Relaxed structures: LaPtAuAl5

Films of LaPtAuAl5 were cut with (010) or (100) faces. Each has the bulk's composition, and bare surfaces. Indices refer to the conventional cell of the ordered crystal (Imm2). The in-plane lattice was held at the bulk's, and all atoms relaxed.

LaPtAuAl5 (Imm2), relaxed in vdW-DF-cx (SIESTA):
{"group": "Imm2", "cell": {"a": 4.146, "b": 7.375, "c": 9.962}, "sites": [["Al", "2b", 0, 0.5, 0.997], ["Al", "4d", 0, 0.1832, 0.3495], ["Al", "4d", 0, 0.1931, 0.6411], ["Au", "2b", 0, 0.5, 0.2481], ["La", "2a", 0, 0, 0.9999], ["Pt", "2b", 0, 0.5, 0.7531]]}

The (010) surface of LaPtAuAl5 (Imm2), 10.9 Å film, relaxed in r2SCAN (VASP):
24
Lattice="9.9621 0 0 0 4.1584 0 0 0 23.1197" pbc="T T F"
Al 1.497 2.079 6.641
Al 8.64 2.079 6.608
Au 7.462 0 7.783
Pt 2.429 0 7.925
Al 0.01 0 7.989
La 4.932 2.079 7.955
Al 1.492 2.079 9.274
Al 8.545 2.079 9.33
Al 3.565 0 10.143
Al 6.533 0 10.181
La 0.018 0 11.56
Au 2.562 2.079 11.56
Al 5.019 2.079 11.56
Pt 7.408 2.079 11.56
Al 6.533 0 12.939
Al 3.565 0 12.976
Al 1.492 2.079 13.846
Al 8.545 2.079 13.79
Al 0.01 0 15.13
Pt 2.429 0 15.194
La 4.932 2.079 15.165
Au 7.462 0 15.337
Al 1.497 2.079 16.479
Al 8.64 2.079 16.512

The (010) surface of LaPtAuAl5 (Imm2), 10.9 Å film, relaxed in PBEsol (VASP):
24
Lattice="9.9237 0 0 0 4.1305 0 0 0 23.1197" pbc="T T F"
Al 1.516 2.065 6.626
Al 8.595 2.065 6.593
Au 7.415 0 7.767
Pt 2.43 0 7.913
Al 0.004 0 8.009
La 4.917 2.065 8.009
Al 1.484 2.065 9.277
Al 8.519 2.065 9.334
Al 3.547 0 10.139
Al 6.512 0 10.172
La 0.016 0 11.56
Au 2.54 2.065 11.56
Al 4.995 2.065 11.56
Pt 7.385 2.065 11.56
Al 6.512 0 12.947
Al 3.547 0 12.98
Al 1.484 2.065 13.843
Al 8.519 2.065 13.785
Al 0.004 0 15.111
La 4.917 2.065 15.111
Pt 2.43 0 15.207
Au 7.415 0 15.352
Al 1.516 2.065 16.494
Al 8.595 2.065 16.526

The (010) surface of LaPtAuAl5 (Imm2), 10.9 Å film, relaxed in vdW-DF-cx (SIESTA):
24
Lattice="9.9673 0 0 0 4.1457 0 0 0 23.1197" pbc="T T F"
Al 1.527 2.073 6.534
Al 8.634 2.073 6.497
Au 7.411 0 7.723
Pt 2.465 0 7.876
Al 0.003 0 8.029
La 4.935 2.073 7.963
Al 1.478 2.073 9.244
Al 8.576 2.073 9.304
Al 3.579 0 10.133
Al 6.532 0 10.163
La 0.017 0 11.56
Au 2.518 2.073 11.56
Al 5.02 2.073 11.56
Pt 7.443 2.073 11.56
Al 3.579 0 12.987
Al 6.532 0 12.956
Al 8.576 2.073 13.815
Al 1.478 2.073 13.876
Al 0.003 0 15.091
Pt 2.465 0 15.244
La 4.935 2.073 15.157
Au 7.411 0 15.397
Al 1.527 2.073 16.586
Al 8.634 2.073 16.622

The (100) surface of LaPtAuAl5 (Imm2), 8.3 Å film, relaxed in r2SCAN (VASP):
32
Lattice="7.3004 0 0 0 9.9621 0 0 0 19.2021" pbc="T T F"
Al 0 5.042 6.43
Al 2.29 8.477 6.442
Al 5.011 8.477 6.442
Al 2.32 1.502 6.475
Al 4.98 1.502 6.475
Au 0 2.58 6.516
La 3.65 5.04 6.579
Pt 0 7.424 6.637
La 0 9.94 8.431
Al 3.65 0.027 8.49
Al 1.426 3.59 8.532
Al 5.875 3.59 8.532
Pt 3.65 2.462 8.61
Al 1.35 6.475 8.574
Al 5.951 6.475 8.574
Au 3.65 7.505 8.693
Au 0 2.524 10.509
Al 2.3 1.494 10.628
Al 5 1.494 10.628
Pt 0 7.443 10.593
Al 0 5.008 10.712
Al 2.224 8.571 10.671
Al 5.076 8.571 10.671
La 3.65 4.959 10.771
La 0 0.059 12.623
Pt 3.65 2.443 12.565
Al 1.33 6.483 12.727
Al 5.971 6.483 12.727
Au 3.65 7.561 12.686
Al 3.65 0.061 12.773
Al 1.36 3.496 12.76
Al 5.94 3.496 12.76

The (100) surface of LaPtAuAl5 (Imm2), 8.3 Å film, relaxed in PBEsol (VASP):
32
Lattice="7.2969 0 0 0 9.9237 0 0 0 19.2021" pbc="T T F"
Al 0 5.029 6.37
Al 2.31 1.493 6.497
Al 4.987 1.493 6.497
Au 0 2.571 6.542
Al 2.284 8.446 6.459
Al 5.013 8.446 6.459
La 3.648 5.017 6.619
Pt 0 7.407 6.66
La 0 9.896 8.445
Al 3.648 0.023 8.507
Al 1.43 3.586 8.536
Al 5.867 3.586 8.536
Pt 3.648 2.458 8.616
Al 1.356 6.441 8.578
Al 5.941 6.441 8.578
Au 3.648 7.467 8.703
Au 0 2.506 10.499
Al 2.293 1.479 10.624
Al 5.004 1.479 10.624
Pt 0 7.42 10.586
Al 0 4.985 10.695
Al 2.218 8.548 10.666
Al 5.079 8.548 10.666
La 3.648 4.934 10.757
Pt 3.648 2.445 12.542
La 0 0.055 12.583
Al 1.364 3.484 12.743
Al 5.933 3.484 12.743
Al 1.338 6.455 12.705
Al 5.959 6.455 12.705
Au 3.648 7.533 12.661
Al 3.648 0.068 12.832

The (100) surface of LaPtAuAl5 (Imm2), 8.3 Å film, relaxed in vdW-DF-cx (SIESTA):
32
Lattice="7.3692 0 0 0 9.9673 0 0 0 19.2021" pbc="T T F"
Al 0 5.063 6.236
Al 2.31 8.501 6.418
Al 5.059 8.501 6.418
Al 2.339 1.486 6.462
Al 5.031 1.486 6.462
Au 0 2.578 6.541
La 3.685 5.017 6.61
Pt 0 7.45 6.649
Al 3.685 0.028 8.524
Al 1.442 3.625 8.545
Al 5.927 3.625 8.545
La 0 9.938 8.452
Pt 3.685 2.494 8.624
Al 1.366 6.444 8.57
Al 6.003 6.444 8.57
Au 3.685 7.472 8.688
Au 0 2.489 10.514
Al 2.318 1.46 10.632
Al 5.051 1.46 10.632
Pt 0 7.477 10.578
Al 0 5.012 10.678
La 3.685 4.954 10.75
Al 2.243 8.609 10.657
Al 5.127 8.609 10.657
La 0 0.033 12.593
Pt 3.685 2.466 12.554
Al 1.346 6.47 12.74
Al 6.023 6.47 12.74
Au 3.685 7.562 12.661
Al 1.374 3.517 12.784
Al 5.995 3.517 12.784
Al 3.685 0.079 12.966
